Orthorhombic MgLaLuGe2 from first principles

MgLaLuGe2 was modelled from MgCeLuGe2 (Cmmm; itself made from MgCe2Ge2 by substitution) by replacing Ce by La.

VASP relaxed the cell in PBEsol, with PBE PAW potentials (Mg, Ge_d, La, Lu), a 500 eV cutoff, Gaussian smearing of 0.1 eV. A copy was also relaxed with the machine-learned potential SevenNet-l3i5.

Computing times, on virtual CPUs of a shared server
Method | k-points | One run
PBEsol (VASP) | 4×4×7 | 2.2 min on 4 CPUs
r2SCAN (VASP) | 4×4×7 | 18 min on 2 CPUs
SevenNet-l3i5 | n/a | under 1 s on 1 CPU
One run is the wall time to compute the 10-atom cell from scratch, at fixed geometry with those k-points, plus any analysis of its bands, orbitals and charges, which differs between methods.

The density of states is a broadened average over interpolated bands, and can be 20% or more from the value at the Fermi level itself.

Formation energy (eV/atom): PBEsol gives −0.757, SevenNet-l3i5 gives −0.730
Volume per atom (Å³): PBEsol gives 22.82, SevenNet-l3i5 gives 23.67
Bulk modulus (GPa): SevenNet-l3i5 gives 68
Density of states at E_F (states/eV per atom): PBEsol gives 0.31

It has no band gap in PBEsol.

At 0 K, SevenNet-l3i5 finds no imaginary vibration in a supercell of 20 atoms.

The crystal is orthorhombic (Cmmm). Its primitive cell in fractional coordinates:
a, b, c = 7.289, 7.289, 4.298 Å; α, β, γ = 90°, 90°, 87.71°
Mg 0 0.5 0
Mg 0.5 0 0
Ge 0.8814 0.8814 0
Ge 0.1186 0.1186 0
Ge 0.3718 0.6282 0
Ge 0.6282 0.3718 0
La 0.3208 0.3208 0.5
La 0.6792 0.6792 0.5
Lu 0.1743 0.8257 0.5
Lu 0.8257 0.1743 0.5